Relaxed structures: HfZr3S6Se2

In HfZr3S6Se2, one Zr atom in 6 (site 3 of 3) was replaced by V, Lu or Ta. All runs used one cell of 24 atoms, in which the atoms and the lattice relaxed.

HfZr3S6Se2 (P2/m), relaxed in rVV10:
{"group": "P2/m", "cell": {"a": 6.453, "b": 3.729, "c": 11.889, "beta": 90.11}, "sites": [["Hf", "1c", 0, 0, 0.5], ["S", "2m", 0.3298, 0, 0.3798], ["S", "2m", 0.3332, 0, 0.8783], ["S", "2n", 0.1673, 0.5, 0.1219], ["Se", "2n", 0.1643, 0.5, 0.6373], ["Zr", "1a", 0, 0, 0], ["Zr", "1e", 0.5, 0.5, 0], ["Zr", "1h", 0.5, 0.5, 0.5]]}

HfZr3S6Se2 (P2/m), relaxed in r2SCAN+D3(BJ)-ATM:
{"group": "P2/m", "cell": {"a": 6.401, "b": 3.699, "c": 11.994, "beta": 90.13}, "sites": [["Hf", "1c", 0, 0, 0.5], ["S", "2m", 0.3294, 0, 0.3824], ["S", "2m", 0.3331, 0, 0.8808], ["S", "2n", 0.1673, 0.5, 0.1193], ["Se", "2n", 0.1639, 0.5, 0.6334], ["Zr", "1a", 0, 0, 0], ["Zr", "1e", 0.5, 0.5, 0], ["Zr", "1h", 0.5, 0.5, 0.5]]}

V substituting for Zr (site 3 of 3) in HfZr3S6Se2 (P2/m), 1 in 6, spin-polarized, relaxed in r2SCAN+D3(BJ):
{"group": "C2/m", "cell": {"a": 12.65, "b": 7.293, "c": 13.469, "beta": 117.89}, "sites": [["Hf", "4f", 0.25, 0.25, 0.5], ["S", "4i", 0.1442, 0, 0.1225], ["S", "4i", 0.1443, 0.5, 0.1215], ["S", "8j", 0.1061, 0.2493, 0.8783], ["S", "8j", 0.1386, 0.2384, 0.6148], ["Se", "4i", 0.0955, 0, 0.3682], ["Se", "4i", 0.1004, 0.5, 0.3639], ["V", "2c", 0, 0, 0.5], ["Zr", "2d", 0, 0.5, 0.5], ["Zr", "4g", 0, 0.25, 0], ["Zr", "4i", 0.2496, 0.5, 0.9992]]}

V substituting for Zr (site 3 of 3) in HfZr3S6Se2 (P2/m), 1 in 6, spin-polarized, relaxed in rVV10:
{"group": "C2/m", "cell": {"a": 12.764, "b": 7.356, "c": 13.477, "beta": 118.07}, "sites": [["Hf", "4f", 0.25, 0.25, 0.5], ["S", "4i", 0.145, 0, 0.1245], ["S", "4i", 0.1451, 0.5, 0.1231], ["S", "8j", 0.1054, 0.249, 0.8766], ["S", "8j", 0.1393, 0.2379, 0.6167], ["Se", "4i", 0.0935, 0, 0.3655], ["Se", "4i", 0.0988, 0.5, 0.3609], ["V", "2c", 0, 0, 0.5], ["Zr", "2d", 0, 0.5, 0.5], ["Zr", "4g", 0, 0.2501, 0], ["Zr", "4i", 0.2493, 0.5, 0.9987]]}

V substituting for Zr (site 3 of 3) in HfZr3S6Se2 (P2/m), 1 in 6, spin-polarized, relaxed in r2SCAN+D3(BJ)-ATM:
{"group": "C2/m", "cell": {"a": 12.667, "b": 7.302, "c": 13.548, "beta": 117.76}, "sites": [["Hf", "4f", 0.25, 0.25, 0.5], ["S", "4i", 0.1438, 0, 0.1215], ["S", "4i", 0.1438, 0.5, 0.1206], ["S", "8j", 0.1065, 0.2494, 0.8792], ["S", "8j", 0.1382, 0.2384, 0.6138], ["Se", "4i", 0.096, 0, 0.3691], ["Se", "4i", 0.1009, 0.5, 0.3649], ["V", "2c", 0, 0, 0.5], ["Zr", "2d", 0, 0.5, 0.5], ["Zr", "4g", 0, 0.25, 0], ["Zr", "4i", 0.2497, 0.5, 0.9993]]}

Lu substituting for Zr (site 3 of 3) in HfZr3S6Se2 (P2/m), 1 in 6, relaxed in r2SCAN+D3(BJ):
{"group": "C2/m", "cell": {"a": 12.844, "b": 7.421, "c": 13.412, "beta": 118.43}, "sites": [["Hf", "4f", 0.25, 0.25, 0.5], ["Lu", "2c", 0, 0, 0.5], ["S", "4i", 0.0233, 0, 0.8793], ["S", "4i", 0.0237, 0.5, 0.8797], ["S", "8j", 0.0279, 0.2573, 0.3799], ["S", "8j", 0.2267, 0.2498, 0.1205], ["Se", "4i", 0.2366, 0.5, 0.6363], ["Se", "4i", 0.2404, 0, 0.6365], ["Zr", "2d", 0, 0.5, 0.5], ["Zr", "4g", 0, 0.25, 0], ["Zr", "4i", 0.2499, 0, 0.9998]]}

Lu substituting for Zr (site 3 of 3) in HfZr3S6Se2 (P2/m), 1 in 6, relaxed in rVV10:
{"group": "C2/m", "cell": {"a": 12.969, "b": 7.495, "c": 13.441, "beta": 118.63}, "sites": [["Hf", "4f", 0.25, 0.25, 0.5], ["Lu", "2c", 0, 0, 0.5], ["S", "4i", 0.0227, 0, 0.8778], ["S", "4i", 0.0231, 0.5, 0.8783], ["S", "8j", 0.0271, 0.2576, 0.3784], ["S", "8j", 0.2273, 0.2498, 0.1219], ["Se", "4i", 0.2377, 0.5, 0.639], ["Se", "4i", 0.2417, 0, 0.6393], ["Zr", "2d", 0, 0.5, 0.5], ["Zr", "4g", 0, 0.25, 0], ["Zr", "4i", 0.2499, 0, 0.9997]]}

Lu substituting for Zr (site 3 of 3) in HfZr3S6Se2 (P2/m), 1 in 6, relaxed in r2SCAN+D3(BJ)-ATM:
{"group": "C2/m", "cell": {"a": 12.86, "b": 7.431, "c": 13.475, "beta": 118.3}, "sites": [["Hf", "4f", 0.25, 0.25, 0.5], ["Lu", "2c", 0, 0, 0.5], ["S", "4i", 0.0238, 0, 0.8801], ["S", "4i", 0.0241, 0.5, 0.8804], ["S", "8j", 0.0283, 0.2574, 0.3807], ["S", "8j", 0.2263, 0.2498, 0.1197], ["Se", "4i", 0.2362, 0.5, 0.6355], ["Se", "4i", 0.2401, 0, 0.6358], ["Zr", "2d", 0, 0.5, 0.5], ["Zr", "4g", 0, 0.25, 0], ["Zr", "4i", 0.2499, 0, 0.9998]]}

Ta substituting for Zr (site 3 of 3) in HfZr3S6Se2 (P2/m), 1 in 6, spin-polarized, relaxed in r2SCAN+D3(BJ):
{"group": "C2/m", "cell": {"a": 12.632, "b": 7.306, "c": 13.504, "beta": 117.87}, "sites": [["Hf", "4f", 0.25, 0.25, 0.5], ["S", "4i", 0.0222, 0.5, 0.8779], ["S", "4i", 0.0229, 0, 0.8786], ["S", "8j", 0.0228, 0.2409, 0.3819], ["S", "8j", 0.2275, 0.2505, 0.1215], ["Se", "4i", 0.2306, 0, 0.6343], ["Se", "4i", 0.236, 0.5, 0.6356], ["Ta", "2c", 0, 0, 0.5], ["Zr", "2d", 0, 0.5, 0.5], ["Zr", "4g", 0, 0.2499, 0], ["Zr", "4i", 0.2497, 0.5, 0.9994]]}

Ta substituting for Zr (site 3 of 3) in HfZr3S6Se2 (P2/m), 1 in 6, spin-polarized, relaxed in rVV10:
{"group": "C2/m", "cell": {"a": 12.758, "b": 7.377, "c": 13.527, "beta": 118.11}, "sites": [["Hf", "4f", 0.25, 0.25, 0.5], ["S", "4i", 0.0214, 0.5, 0.8763], ["S", "4i", 0.0222, 0, 0.8771], ["S", "8j", 0.022, 0.2413, 0.3801], ["S", "8j", 0.2283, 0.2506, 0.123], ["Se", "4i", 0.2321, 0, 0.6373], ["Se", "4i", 0.2372, 0.5, 0.6385], ["Ta", "2c", 0, 0, 0.5], ["Zr", "2d", 0, 0.5, 0.5], ["Zr", "4g", 0, 0.2499, 0], ["Zr", "4i", 0.2496, 0.5, 0.9992]]}

Ta substituting for Zr (site 3 of 3) in HfZr3S6Se2 (P2/m), 1 in 6, spin-polarized, relaxed in r2SCAN+D3(BJ)-ATM:
{"group": "C2/m", "cell": {"a": 12.648, "b": 7.315, "c": 13.583, "beta": 117.72}, "sites": [["Hf", "4f", 0.25, 0.25, 0.5], ["S", "4i", 0.0227, 0.5, 0.8789], ["S", "4i", 0.0233, 0, 0.8795], ["S", "8j", 0.0234, 0.2409, 0.3828], ["S", "8j", 0.227, 0.2505, 0.1206], ["Se", "4i", 0.2301, 0, 0.6334], ["Se", "4i", 0.2355, 0.5, 0.6347], ["Ta", "2c", 0, 0, 0.5], ["Zr", "2d", 0, 0.5, 0.5], ["Zr", "4g", 0, 0.2499, 0], ["Zr", "4i", 0.2497, 0.5, 0.9994]]}
